Computed properties of CrCu3Al2 (Cmmm)

This crystal was modelled from CrRu3Al2 (Cmmm) by replacing Ru by Cu.

How was it computed?
VASP relaxed the cell in PBEsol, with PBE PAW potentials (Al, Cr_pv, Cu), a 500 eV cutoff, Gaussian smearing of 0.1 eV. A copy was also relaxed with the machine-learned potential SevenNet-0.

Computing times, on virtual CPUs of a shared Intel Xeon server
Method | k-points | One run
PBEsol (VASP) | 9×9×12 | not given
SevenNet-0 | n/a | under 1 s on 1 CPU
PBEsol+DMFT (w2dynamics) | 10×10×10 | 8.5 min on 8 CPUs
One run is the wall time to compute the 6-atom cell from scratch, at fixed geometry with those k-points, plus any analysis of its bands, orbitals and charges, which differs between methods. DMFT's k-points and times are for primitive cells, which can have fewer atoms, and one run covers its bands and all the iterations of its loop.

The cell's proportions changed by 27% as it relaxed. The anisotropy is the energy with the spins across an axis, as a mean over such directions, less that with them along it. Here that axis is the orthorhombic axis of 11.65 Å. It is the spin-orbit part alone, with no dipolar or shape energy, for a perfectly ordered crystal at 0 K, from the magnetic force theorem on a finer k-mesh than the one listed (in the first method, 18×18×19). In tests on 17 metals, PBEsol gave the measured sign for 16, but came within a factor of two for only 10. Bulk CrCu3Al2 was computed with parallel spins. At its relaxed geometry under PBEsol, one antiparallel start ends within 15 meV per magnetic atom, so the true order is left open.

What does the calculation predict?
Formation energy (eV/atom): PBEsol gives −0.014, SevenNet-0 gives −0.114
Spin moment per atom (μB): PBEsol gives 0.56
Volume per atom (Å³): PBEsol gives 12.86, SevenNet-0 gives 13.18
Magnetocrystalline anisotropy (positive for an easy axis), in meV/atom: PBEsol gives −0.006

It has no band gap in PBEsol, and the states at the Fermi level are mainly Cr d and Cu d. Dynamical mean-field theory (PBEsol+DMFT in w2dynamics; U = 4.5 eV and J = 0.7 eV on Cr d) describes the paramagnet at 600 K. Such results depend on U and J. The paramagnet is a bad metal, in which d electrons of Cr scatter too strongly to form quasiparticles, so it has no mass enhancement. It has unscreened d moments of up to 3.7 μB.

What is known of its stability?
At 0 K, SevenNet-0 finds no imaginary vibration in a supercell of 48 atoms.

Where are the atoms?
The crystal is orthorhombic, Cmmm (No. 65), with a = 3.862 Å, b = 11.653 Å, c = 3.429 Å. Its sites are Al 4i (0, 0.3369, 0); Cr 2a (0, 0, 0); Cu 2c (0, 1/2, 1/2), 4j (0, 0.1680, 1/2).